Relaxed structures: Co2Cu5

Films of Co2Cu5 were cut with (110) or (101) faces. Each has the bulk's composition, and bare surfaces. Indices refer to the conventional cell of the ordered crystal (I4/mmm). On the cubic axes of the simpler crystal in which Co and Cu aren't told apart, (110) is of the type {100} and (101) is of the type {771}. The in-plane lattice was held at the bulk's, and all atoms relaxed.

Co2Cu5 (I4/mmm), spin-polarized, relaxed in PBEsol:
{"group": "I4/mmm", "cell": {"a": 2.502, "c": 24.718}, "sites": [["Co", "4e", 0, 0, 0.2182], ["Cu", "2b", 0, 0, 0.5], ["Cu", "4e", 0, 0, 0.0728], ["Cu", "4e", 0, 0, 0.3545]]}

The (110) surface of Co2Cu5 (I4/mmm), 8.8 Å film, spin-polarized, relaxed in r2SCAN:
35
Lattice="3.5521 0 0 -1.776 12.5433 0 0 0 20.078" pbc="T T F"
Cu 0 0 6.499
Cu 1.776 1.815 6.509
Cu 0 3.62 6.519
Cu 1.776 8.924 6.519
Cu 0 10.728 6.509
Co 1.776 5.424 6.579
Co 0 7.12 6.579
Cu 1.776 0 8.227
Cu 0 1.798 8.234
Cu 1.776 10.746 8.234
Cu 1.776 3.591 8.271
Co 0 5.434 8.277
Co 1.776 7.109 8.277
Cu 0 8.953 8.271
Cu 0 0 10.039
Cu 1.776 1.781 10.039
Cu 0 3.593 10.039
Co 1.776 5.446 10.039
Co 0 7.098 10.039
Cu 1.776 8.95 10.039
Cu 0 10.762 10.039
Cu 0 1.798 11.844
Cu 1.776 3.591 11.807
Co 0 5.434 11.801
Co 1.776 7.109 11.801
Cu 0 8.953 11.807
Cu 1.776 10.746 11.844
Cu 1.776 0 11.851
Co 1.776 5.424 13.499
Co 0 7.12 13.499
Cu 0 0 13.579
Cu 1.776 1.815 13.569
Cu 0 3.62 13.559
Cu 1.776 8.924 13.559
Cu 0 10.728 13.569

The (110) surface of Co2Cu5 (I4/mmm), 8.8 Å film, spin-polarized, relaxed in PBEsol:
35
Lattice="3.539 0 0 -1.7695 12.359 0 0 0 20.078" pbc="T T F"
Cu 0 0 6.503
Cu 1.77 1.808 6.506
Cu 0 3.618 6.523
Cu 1.77 8.741 6.523
Cu 0 10.551 6.506
Co 1.77 5.427 6.604
Co 0 6.932 6.604
Cu 1.77 0 8.228
Cu 0 1.789 8.233
Cu 1.77 10.57 8.233
Cu 1.77 3.572 8.26
Co 0 5.371 8.299
Co 1.77 6.988 8.299
Cu 0 8.787 8.26
Cu 0 0 10.039
Cu 1.77 1.769 10.039
Cu 0 3.554 10.039
Co 1.77 5.362 10.039
Co 0 6.997 10.039
Cu 1.77 8.805 10.039
Cu 0 10.59 10.039
Cu 1.77 0 11.85
Cu 0 1.789 11.845
Cu 1.77 3.572 11.818
Co 0 5.371 11.779
Co 1.77 6.988 11.779
Cu 0 8.787 11.818
Cu 1.77 10.57 11.845
Co 1.77 5.427 13.474
Co 0 6.932 13.474
Cu 0 0 13.575
Cu 1.77 1.808 13.572
Cu 0 3.618 13.555
Cu 1.77 8.741 13.555
Cu 0 10.551 13.572

The (101) surface of Co2Cu5 (I4/mmm), 10.0 Å film, spin-polarized, relaxed in r2SCAN:
28
Lattice="2.5117 0 0 -1.2558 12.606 0 0 0 22.5965" pbc="T T F"
Cu 0 1.742 6.561
Co 0 5.496 7.044
Cu 0 8.856 7.243
Cu 0 12.439 7.518
Cu 1.256 3.459 7.822
Co 1.256 7.032 8.307
Cu 1.256 10.554 8.54
Cu 0 1.516 8.965
Co 0 5.13 9.342
Cu 0 8.689 9.743
Cu 0 12.189 10.022
Cu 1.256 3.185 10.372
Co 1.256 6.693 10.766
Cu 1.256 10.333 11.143
Cu 0 1.25 11.453
Co 0 4.89 11.83
Cu 0 8.398 12.224
Cu 0 12 12.575
Cu 1.256 2.894 12.853
Co 1.256 6.453 13.255
Cu 1.256 10.067 13.632
Cu 0 1.029 14.056
Co 0 4.551 14.289
Cu 0 8.124 14.775
Cu 0 11.75 15.078
Cu 1.256 2.727 15.353
Co 1.256 6.087 15.552
Cu 1.256 9.841 16.036

The (101) surface of Co2Cu5 (I4/mmm), 10.0 Å film, spin-polarized, relaxed in PBEsol:
28
Lattice="2.5025 0 0 -1.2512 12.4222 0 0 0 22.5965" pbc="T T F"
Cu 0 1.761 6.58
Co 0 5.436 7.033
Cu 0 8.667 7.268
Cu 0 12.276 7.532
Cu 1.251 3.46 7.848
Co 1.251 6.875 8.353
Cu 1.251 10.386 8.539
Cu 0 1.522 8.978
Co 0 5.093 9.339
Cu 0 8.535 9.747
Cu 0 12.014 10.02
Cu 1.251 3.181 10.386
Co 1.251 6.572 10.767
Cu 1.251 10.171 11.142
Cu 0 1.243 11.455
Co 0 4.842 11.83
Cu 0 8.233 12.211
Cu 0 11.823 12.576
Cu 1.251 2.879 12.849
Co 1.251 6.321 13.257
Cu 1.251 9.892 13.618
Cu 0 1.028 14.057
Co 0 4.539 14.243
Cu 0 7.953 14.749
Cu 0 11.56 15.065
Cu 1.251 2.747 15.328
Co 1.251 5.978 15.564
Cu 1.251 9.653 16.017
